Relaxed structures: MnCr2S4

One point defect at a time was put into MnCr2S4: Cr vacancy; Cr-on-Mn antisite; S interstitial. The perfect cell has 28 atoms. Its lattice was held, and the atoms relaxed.

MnCr2S4 (Fd-3m), spin-polarized, relaxed in PBEsol (VASP):
{"group": "Fd-3m", "origin": 2, "cell": {"a": 9.859}, "sites": [["Cr", "16d", 0, 0, 0.5], ["Mn", "8a", 0.125, 0.125, 0.125], ["S", "32e", 0.0106, 0.0106, 0.7394]]}

A neutral Cr vacancy in MnCr2S4 (Fd-3m), 28-atom cell, spin-polarized, relaxed in PBEsol (VASP):
{"group": "P2/m", "cell": {"a": 6.971, "b": 6.971, "c": 9.859, "beta": 90.0}, "sites": [["Cr", "1a", 0, 0, 0], ["Cr", "1d", 0.5, 0, 0], ["Cr", "1h", 0.5, 0.5, 0.5], ["Cr", "4o", 0.2476, 0.2518, 0.2525], ["Mn", "2m", 0.2547, 0, 0.6182], ["Mn", "2n", 0.2443, 0.5, 0.8736], ["S", "2m", 0.0178, 0, 0.2416], ["S", "2m", 0.4799, 0, 0.2388], ["S", "2n", 0.029, 0.5, 0.2479], ["S", "2n", 0.4811, 0.5, 0.2596], ["S", "4o", 0.2501, 0.2285, 0.0104], ["S", "4o", 0.2632, 0.2625, 0.4872]]}

A neutral Cr-on-Mn antisite in MnCr2S4 (Fd-3m), 28-atom cell, spin-polarized, relaxed in PBEsol (VASP):
{"group": "P-4m2", "cell": {"a": 6.971, "c": 9.859}, "sites": [["Cr", "1a", 0, 0, 0], ["Cr", "4j", 0, 0.2502, 0.3749], ["Cr", "4k", 0.25, 0.5, 0.1249], ["Mn", "1c", 0.5, 0.5, 0.5], ["Mn", "2g", 0, 0.5, 0.7504], ["S", "4j", 0, 0.2291, 0.6143], ["S", "4j", 0, 0.2707, 0.1343], ["S", "4k", 0.2289, 0.5, 0.3639], ["S", "4k", 0.2718, 0.5, 0.8853]]}

A neutral S interstitial in MnCr2S4 (Fd-3m), 28-atom cell, spin-polarized, relaxed in PBEsol (VASP):
29
Lattice="0 -4.9296 -4.9296 0 -4.9296 4.9296 -9.8592 0 0" pbc="T T T"
S -1.139 -3.891 -3.792
S -3.562 -6.236 -3.464
Mn -7.373 -7.364 -2.422
S -8.612 -3.617 -1.378
S -1.237 -6.475 -1.3
Cr -6.3 -3.602 -1.259
Cr -3.613 -6.309 -1.171
S -5.966 -5.948 -1.183
S -1.201 -1.229 -1.105
S -2.668 -4.208 -1.009
S -4.216 -2.666 -1.033
Mn -0.092 -4.933 -0.032
Mn -4.951 -0.097 0.009
S -3.875 -6.051 1.136
S -6.086 -3.777 1.111
S -8.727 -1.164 1.1
Cr -8.651 -8.653 1.196
Cr -6.221 -6.119 1.168
Cr -3.668 -3.671 1.173
S -6.283 -8.505 1.3
S -8.599 -6.286 1.28
Cr -1.204 -1.307 1.259
S -1.307 -3.656 1.461
Mn -2.503 -7.428 2.362
S -6.452 -6.147 3.54
S -3.628 -3.699 3.546
Cr -8.744 -6.193 3.653
Cr -1.267 -3.838 3.741
S -8.754 -3.834 3.774
